Computed properties of Cs2IBr (Pmma)

This crystal was built from CsCl (Pm-3m) by replacing Cl by I, then making a 2 + 2 superlattice of I and Br (110) planes.

We optimised the atoms and lattice with plane-wave PBEsol in GPAW, keeping the symmetry. For comparison we relaxed it with the machine-learned potential PET-OMat-S.

Computing times, on virtual CPUs of a shared server
Method | k-points | One run
PBEsol (GPAW) | 6×4×2 | 93 s on 2 CPUs
PET-OMat-S | n/a | under 1 s on 1 CPU
One run is the wall time to compute the 8-atom cell from scratch, at fixed geometry with those k-points, plus any analysis of its bands, orbitals and charges, which differs between methods.

Spin-orbit coupling is left out of the properties listed below, though the crystal holds I. The formation energy's elemental references include the Br2 molecule and the I2 molecule.

data_Cs2IBr
_symmetry_space_group_name_H-M 'Pmma'
_symmetry_Int_Tables_number 51
_cell_length_a 6.247
_cell_length_b 4.388
_cell_length_c 12.337
_cell_angle_alpha 90
_cell_angle_beta 90
_cell_angle_gamma 90
loop_
_atom_site_label
_atom_site_fract_x
_atom_site_fract_y
_atom_site_fract_z
Br1 0.25 0.5 0.621
I1 0.25 0.5 0.1277
Cs1 0.25 0 0.3847
Cs2 0.75 0 0.136

At 0 K, PBEsol finds no imaginary vibration at the zone centre.

Property | PBEsol | PET-OMat-S
Band gap (eV) | 3.76 | n/a
Formation energy (eV/atom) | −1.807 | −1.753
Volume per atom (Å³) | 42.27 | 46.85
Bulk modulus (GPa) | n/a | 11
Harmonic-mean electron mass (m_e) | 0.291 | n/a
Harmonic-mean hole mass (m_e) | 0.93 | n/a

In PBEsol the gap is direct in this ordered cell; the valence edge is mainly I p; the conduction edge is mainly Cs s, Br s and I s.